Relaxed structures: AgSO4

In AgSO4, every S atom was replaced by Se or Te. Each began in the structure of AgSO4, and the atoms and the lattice relaxed within its symmetry.

AgSO4 (P-1), relaxed in OFR2 (VASP):
{"group": "P-1", "cell": {"a": 4.623, "b": 4.739, "c": 8.218, "alpha": 74.16, "beta": 84.23, "gamma": 67.69}, "sites": [["Ag", "1a", 0, 0, 0], ["Ag", "1f", 0.5, 0, 0.5], ["O", "2i", 0.0862, 0.2812, 0.7609], ["O", "2i", 0.2322, 0.6095, 0.8943], ["O", "2i", 0.2463, 0.1549, 0.2679], ["O", "2i", 0.2583, 0.6709, 0.584], ["S", "2i", 0.0807, 0.6075, 0.7421]]}

AgSeO4 (P-1), relaxed in PBEsol (our DFT code):
{"group": "P-1", "cell": {"a": 4.948, "b": 4.99, "c": 8.244, "alpha": 74.65, "beta": 86.17, "gamma": 73.33}, "sites": [["Ag", "1a", 0, 0, 0], ["Ag", "1f", 0.5, 0, 0.5], ["O", "2i", 0.1041, 0.2574, 0.7732], ["O", "2i", 0.2179, 0.647, 0.9117], ["O", "2i", 0.2577, 0.1837, 0.2713], ["O", "2i", 0.2596, 0.6856, 0.5699], ["Se", "2i", 0.0746, 0.6113, 0.7422]]}

AgSeO4 (P-1), relaxed in OFR2 (VASP):
{"group": "P-1", "cell": {"a": 4.853, "b": 4.912, "c": 8.252, "alpha": 75.45, "beta": 85.21, "gamma": 71.12}, "sites": [["Ag", "1a", 0, 0, 0], ["Ag", "1f", 0.5, 0, 0.5], ["O", "2i", 0.0975, 0.2458, 0.7673], ["O", "2i", 0.2278, 0.6273, 0.9123], ["O", "2i", 0.2592, 0.6792, 0.5658], ["O", "2i", 0.2733, 0.1682, 0.2654], ["Se", "2i", 0.072, 0.6066, 0.7413]]}

AgSeO4 (P-1), relaxed in HSE06 (our DFT code) (doubtful: it relaxed to a cell whose proportions differ from the given one's by over 8%):
{"group": "P-1", "cell": {"a": 4.867, "b": 5.403, "c": 8.206, "alpha": 86.24, "beta": 77.59, "gamma": 73.47}, "sites": [["Ag", "1a", 0, 0, 0], ["Ag", "1g", 0, 0.5, 0.5], ["O", "2i", 0.219, 0.2377, 0.2644], ["O", "2i", 0.2288, 0.1043, 0.7895], ["O", "2i", 0.3512, 0.8078, 0.0864], ["O", "2i", 0.3547, 0.7638, 0.4182], ["Se", "2i", 0.4058, 0.9383, 0.2547]]}

AgSeO4 (P-1), held on the lattice of AgSO4, relaxed in r2SCAN (our DFT code):
{"group": "P-1", "cell": {"a": 4.714, "b": 4.759, "c": 8.211, "alpha": 74.38, "beta": 84.24, "gamma": 68.17}, "sites": [["Ag", "1a", 0, 0, 0], ["Ag", "1f", 0.5, 0, 0.5], ["O", "2i", 0.0779, 0.2482, 0.7572], ["O", "2i", 0.2436, 0.5956, 0.9102], ["O", "2i", 0.2542, 0.6812, 0.5651], ["O", "2i", 0.2826, 0.1437, 0.2594], ["Se", "2i", 0.0713, 0.6049, 0.7419]]}

AgSeO4 (P-1), held on the lattice of AgSO4, relaxed in PBEsol (our DFT code):
{"group": "P-1", "cell": {"a": 4.751, "b": 4.815, "c": 8.176, "alpha": 73.74, "beta": 84.62, "gamma": 69.84}, "sites": [["Ag", "1a", 0, 0, 0], ["Ag", "1f", 0.5, 0, 0.5], ["O", "2i", 0.0905, 0.2483, 0.7601], ["O", "2i", 0.2379, 0.6116, 0.9122], ["O", "2i", 0.2578, 0.6863, 0.5626], ["O", "2i", 0.2782, 0.155, 0.2621], ["Se", "2i", 0.0735, 0.608, 0.7417]]}

AgSeO4 (P-1), held on the lattice of AgSO4, relaxed in OFR2 (VASP):
{"group": "P-1", "cell": {"a": 4.626, "b": 4.739, "c": 8.215, "alpha": 74.16, "beta": 84.23, "gamma": 67.7}, "sites": [["Ag", "1a", 0, 0, 0], ["Ag", "1f", 0.5, 0, 0.5], ["O", "2i", 0.0654, 0.2476, 0.7551], ["O", "2i", 0.2514, 0.5887, 0.9138], ["O", "2i", 0.2562, 0.6812, 0.562], ["O", "2i", 0.2985, 0.128, 0.2573], ["Se", "2i", 0.0676, 0.607, 0.7427]]}
